Crystal record: SrMoSe3 (Pm-3m)

This crystal was modelled from SrMoO3 (Pm-3m) by replacing O by Se.

r2SCAN: meta-GGA DFT (our DFT code), gave the structure
HSE06: hybrid DFT (our DFT code), relaxed for itself
PBEsol: plane-wave DFT (our DFT code), relaxed for itself
PET-MAD-S 1.6: machine-learned potential, relaxed for itself

Computing times, on virtual CPUs of a shared AMD EPYC server
Method | k-points | One run
r2SCAN (our DFT code) | 8×8×8 | 28 s on 1 CPU
r2SCAN (VASP) | 8×8×8 | not given
PBEsol (our DFT code) | 8×8×8 | 21 s on 1 CPU
r2SCAN (our DFT code, second run) | 8×8×8 | 16 s on 1 CPU
rMS-RPBEl (VASP) | 8×8×8 | not given
HSE06 (our DFT code) | 7×7×7 | 43 s on 4 CPUs
PET-MAD-S 1.6 | n/a | under 1 s on 1 CPU
PBEsol+DMFT (w2dynamics) | 12×12×12 | not given
One run is the wall time to compute the 5-atom cell from scratch, at fixed geometry with those k-points, plus any analysis of its bands, orbitals and charges, which differs between methods. DMFT's k-points and times are for primitive cells, which can have fewer atoms, and one run covers its bands and all the iterations of its loop.

A machine-learned potential finds that this structure, once disturbed, distorts and gains at least 165 meV per atom. r2SCAN: This metal's shear constants change too much with the k-mesh or smearing to give. HSE06 tends to make a metal's bands too wide and its moments too large, so a GGA is often nearer to measurement. The density of states is a broadened average over interpolated bands, and can be 20% or more from the value at the Fermi level itself.

The crystal is cubic (Pm-3m). Its primitive cell in POSCAR format:
SrMoSe3
1.0
5.0043 0 0
0 5.0043 0
0 0 5.0043
Se Sr Mo
3 1 1
Direct
0 0.5 0.5
0.5 0 0.5
0.5 0.5 0
0 0 0
0.5 0.5 0.5

At 0 K, PBEsol finds it unstable, with imaginary vibration at the zone centre (down to 78i cm⁻¹).

Formation energy (eV/atom): r2SCAN gives −0.854, HSE06 gives −0.705, PBEsol gives −0.719
Volume per atom (Å³): r2SCAN gives 25.06, HSE06 gives 24.66, PBEsol gives 24.30, PET-MAD-S 1.6 gives 24.76
Bulk modulus (GPa): r2SCAN gives 78, HSE06 gives 81, PBEsol gives 81, PET-MAD-S 1.6 gives 67
Density of states at E_F (states/eV per atom): r2SCAN gives 0.68, HSE06 gives 0.55, PBEsol gives 0.70
Highest phonon at Γ (cm⁻¹): HSE06 gives 226, PBEsol gives 242, PET-MAD-S 1.6 gives 245

It has no band gap in r2SCAN, and the states at the Fermi level are mainly Mo d and Se p. It has none in HSE06 either. Dynamical mean-field theory (PBEsol+DMFT in w2dynamics; U = 3.7 eV and J = 0.53 eV on Mo d; a static U of 3 eV on Se p) describes the paramagnet at 600 K. Such results depend on U and J, and some true Mott insulators stay metals. The paramagnet is a Fermi liquid. It has a mass enhancement of 1.5 and unscreened d moments of up to 0.8 μB.